Relaxed structures: Sn2Ge3SiN8

A uniaxial stress strained Sn2Ge3SiN8 along [0001]. Positive strain is tensile. Indices refer to the conventional cell of the ordered crystal (R3m). On the cubic axes of the simpler crystal in which Ge and Sn aren't told apart, [0001] is of the type <111>. The atoms and the rest of the lattice relaxed, so that the only stress is the imposed one.

Sn2Ge3SiN8 (R3m), relaxed in r2SCAN:
{"group": "R3m", "cell": {"a": 5.946, "c": 14.737}, "sites": [["Ge", "9b", 0.1687, 0.3374, 0.9576], ["N", "3a", 0, 0, 0.362], ["N", "3a", 0, 0, 0.8785], ["N", "9b", 0.0003, 0.5002, 0.3703], ["N", "9b", 0.0291, 0.5146, 0.885], ["Si", "3a", 0, 0, 0.7461], ["Sn", "3a", 0, 0, 0.1236], ["Sn", "3a", 0, 0, 0.5012]]}

Sn2Ge3SiN8 (R3m), relaxed in PBEsol:
{"group": "R3m", "cell": {"a": 5.953, "c": 14.749}, "sites": [["Ge", "9b", 0.1684, 0.3369, 0.9577], ["N", "3a", 0, 0, 0.362], ["N", "3a", 0, 0, 0.8781], ["N", "9b", 0.0004, 0.5002, 0.3702], ["N", "9b", 0.0291, 0.5145, 0.885], ["Si", "3a", 0, 0, 0.7465], ["Sn", "3a", 0, 0, 0.1236], ["Sn", "3a", 0, 0, 0.5012]]}

Sn2Ge3SiN8 (R3m), -1.5% uniaxial strain along [0001], relaxed in r2SCAN:
{"group": "R3m", "cell": {"a": 5.963, "c": 14.517}, "sites": [["Ge", "9b", 0.169, 0.3379, 0.9577], ["N", "3a", 0, 0, 0.3625], ["N", "3a", 0, 0, 0.8779], ["N", "9b", 0.001, 0.5005, 0.3699], ["N", "9b", 0.0297, 0.5148, 0.8847], ["Si", "3a", 0, 0, 0.7467], ["Sn", "3a", 0, 0, 0.1231], ["Sn", "3a", 0, 0, 0.5027]]}

Sn2Ge3SiN8 (R3m), -1.5% uniaxial strain along [0001], relaxed in PBEsol:
{"group": "R3m", "cell": {"a": 5.97, "c": 14.528}, "sites": [["Ge", "9b", 0.1687, 0.3374, 0.9578], ["N", "3a", 0, 0, 0.3625], ["N", "3a", 0, 0, 0.8777], ["N", "9b", 0.0011, 0.5006, 0.3698], ["N", "9b", 0.0296, 0.5148, 0.8848], ["Si", "3a", 0, 0, 0.7469], ["Sn", "3a", 0, 0, 0.1231], ["Sn", "3a", 0, 0, 0.5026]]}

Sn2Ge3SiN8 (R3m), -0.75% uniaxial strain along [0001], relaxed in r2SCAN:
{"group": "R3m", "cell": {"a": 5.954, "c": 14.627}, "sites": [["Ge", "9b", 0.0043, 0.5022, 0.3757], ["N", "3a", 0, 0, 0.1219], ["N", "3a", 0, 0, 0.6377], ["N", "9b", 0.167, 0.3339, 0.9632], ["N", "9b", 0.1814, 0.3627, 0.4485], ["Si", "3a", 0, 0, 0.2535], ["Sn", "3a", 0, 0, 0.4981], ["Sn", "3a", 0, 0, 0.8767]]}

Sn2Ge3SiN8 (R3m), -0.75% uniaxial strain along [0001], relaxed in PBEsol:
{"group": "R3m", "cell": {"a": 5.961, "c": 14.638}, "sites": [["Ge", "9b", 0.0038, 0.5019, 0.3756], ["N", "3a", 0, 0, 0.1222], ["N", "3a", 0, 0, 0.6378], ["N", "9b", 0.167, 0.334, 0.9634], ["N", "9b", 0.1813, 0.3627, 0.4484], ["Si", "3a", 0, 0, 0.2533], ["Sn", "3a", 0, 0, 0.4981], ["Sn", "3a", 0, 0, 0.8766]]}

Sn2Ge3SiN8 (R3m), +0.75% uniaxial strain along [0001], relaxed in r2SCAN:
{"group": "R3m", "cell": {"a": 5.938, "c": 14.848}, "sites": [["Ge", "9b", 0.0038, 0.5019, 0.3759], ["N", "3a", 0, 0, 0.1208], ["N", "3a", 0, 0, 0.6383], ["N", "9b", 0.1668, 0.3335, 0.9628], ["N", "9b", 0.1811, 0.3622, 0.4483], ["Si", "3a", 0, 0, 0.2544], ["Sn", "3a", 0, 0, 0.4995], ["Sn", "3a", 0, 0, 0.8762]]}

Sn2Ge3SiN8 (R3m), +0.75% uniaxial strain along [0001], relaxed in PBEsol:
{"group": "R3m", "cell": {"a": 5.944, "c": 14.86}, "sites": [["Ge", "9b", 0.1683, 0.3366, 0.9576], ["N", "3a", 0, 0, 0.3617], ["N", "3a", 0, 0, 0.8786], ["N", "9b", 0.0001, 0.5, 0.3704], ["N", "9b", 0.0288, 0.5144, 0.8851], ["Si", "3a", 0, 0, 0.7461], ["Sn", "3a", 0, 0, 0.1239], ["Sn", "3a", 0, 0, 0.5005]]}

Sn2Ge3SiN8 (R3m), +1.5% uniaxial strain along [0001], relaxed in r2SCAN:
{"group": "R3m", "cell": {"a": 5.93, "c": 14.959}, "sites": [["Ge", "9b", 0.1684, 0.3368, 0.9573], ["N", "3a", 0, 0, 0.3613], ["N", "3a", 0, 0, 0.8804], ["N", "9b", 0.0001, 0.5001, 0.3708], ["N", "9b", 0.0286, 0.5143, 0.8851], ["Si", "3a", 0, 0, 0.7448], ["Sn", "3a", 0, 0, 0.124], ["Sn", "3a", 0, 0, 0.4997]]}

Sn2Ge3SiN8 (R3m), +1.5% uniaxial strain along [0001], relaxed in PBEsol:
{"group": "R3m", "cell": {"a": 5.937, "c": 14.97}, "sites": [["Ge", "9b", 0.1682, 0.3363, 0.9575], ["N", "3a", 0, 0, 0.3614], ["N", "3a", 0, 0, 0.8794], ["N", "9b", 0.0286, 0.5143, 0.8852], ["N", "9b", 0.1667, 0.3334, 0.7039], ["Si", "3a", 0, 0, 0.7456], ["Sn", "3a", 0, 0, 0.1241], ["Sn", "3a", 0, 0, 0.4997]]}

Sn2Ge3SiN8 (R3m), +1.5% uniaxial strain along [0001], other dimensions held, relaxed in r2SCAN:
{"group": "R3m", "cell": {"a": 5.946, "c": 14.959}, "sites": [["Ge", "9b", 0.0037, 0.5018, 0.376], ["N", "3a", 0, 0, 0.1195], ["N", "3a", 0, 0, 0.6386], ["N", "9b", 0.1668, 0.3335, 0.9625], ["N", "9b", 0.1811, 0.3621, 0.4483], ["Si", "3a", 0, 0, 0.2552], ["Sn", "3a", 0, 0, 0.5], ["Sn", "3a", 0, 0, 0.876]]}

Sn2Ge3SiN8 (R3m), +1.5% uniaxial strain along [0001], other dimensions held, relaxed in PBEsol:
{"group": "R3m", "cell": {"a": 5.953, "c": 14.97}, "sites": [["Ge", "9b", 0.1683, 0.3365, 0.9575], ["N", "3a", 0, 0, 0.3614], ["N", "3a", 0, 0, 0.8795], ["N", "9b", 0, 0.5, 0.3706], ["N", "9b", 0.0288, 0.5144, 0.8851], ["Si", "3a", 0, 0, 0.7456], ["Sn", "3a", 0, 0, 0.124], ["Sn", "3a", 0, 0, 0.5]]}
